Relaxed structures: Sc4C2SbAs

In Sc4C2SbAs, a fraction x of the As atoms was replaced by P. Every composition used one cell of 16 atoms with 2 of these sites, and the atoms and the lattice relaxed.

Sc4C2SbAs (Amm2), relaxed in PBEsol (VASP):
{"group": "Amm2", "cell": {"a": 13.641, "b": 3.368, "c": 5.817}, "sites": [["As", "2b", 0.5, 0, 0.6663], ["C", "4c", 0.2603, 0, 0.3333], ["Sb", "2a", 0, 0, 0.0011], ["Sc", "4c", 0.175, 0, 0.6665], ["Sc", "4c", 0.352, 0, 0.9998]]}

Sc8C4Sb2AsP (Imm2), relaxed in r2SCAN (VASP):
{"group": "Imm2", "cell": {"a": 3.442, "b": 26.975, "c": 5.909}, "sites": [["As", "2a", 0, 0, 0.3375], ["C", "4d", 0, 0.1183, 0.6677], ["C", "4d", 0, 0.3819, 0.6669], ["P", "2b", 0, 0.5, 0.3348], ["Sb", "4d", 0, 0.2501, 0.9978], ["Sc", "4d", 0, 0.0693, 0.9956], ["Sc", "4d", 0, 0.1603, 0.332], ["Sc", "4d", 0, 0.3394, 0.3348], ["Sc", "4d", 0, 0.4294, 0.0025]]}

Sc4C2SbP (Amm2), relaxed in PBEsol (VASP):
{"group": "Amm2", "cell": {"a": 13.358, "b": 3.374, "c": 5.83}, "sites": [["C", "4c", 0.2654, 0, 0.3332], ["P", "2b", 0.5, 0, 0.6663], ["Sb", "2a", 0, 0, 0.0008], ["Sc", "4c", 0.1803, 0, 0.6666], ["Sc", "4c", 0.3624, 0, 0]]}
